Relaxed structures: RbTbS2

In RbTbS2, a fraction x of the Rb atoms was replaced by Tl. Every composition used one cell of 12 atoms with 3 of these sites, and the atoms and the lattice relaxed.

RbTbS2 (R-3m), spin-polarized, relaxed in PBEsol:
{"group": "R-3m", "cell": {"a": 4.039, "c": 22.635}, "sites": [["Rb", "3a", 0, 0, 0], ["S", "6c", 0, 0, 0.2311], ["Tb", "3b", 0, 0, 0.5]]}

RbTbS2 (R-3m), spin-polarized, relaxed in r2SCAN:
{"group": "R-3m", "cell": {"a": 4.087, "c": 22.945}, "sites": [["Rb", "3a", 0, 0, 0], ["S", "6c", 0, 0, 0.2309], ["Tb", "3b", 0, 0, 0.5]]}

Rb2TlTb3S6 (C2/m), spin-polarized, relaxed in r2SCAN:
{"group": "C2/m", "cell": {"a": 7.046, "b": 12.204, "c": 7.953, "beta": 107.17}, "sites": [["Rb", "4g", 0, 0.3332, 0], ["S", "4i", 0.2292, 0, 0.6947], ["S", "8j", 0.2327, 0.3345, 0.6945], ["Tb", "2d", 0, 0.5, 0.5], ["Tb", "4h", 0, 0.1663, 0.5], ["Tl", "2a", 0, 0, 0]]}
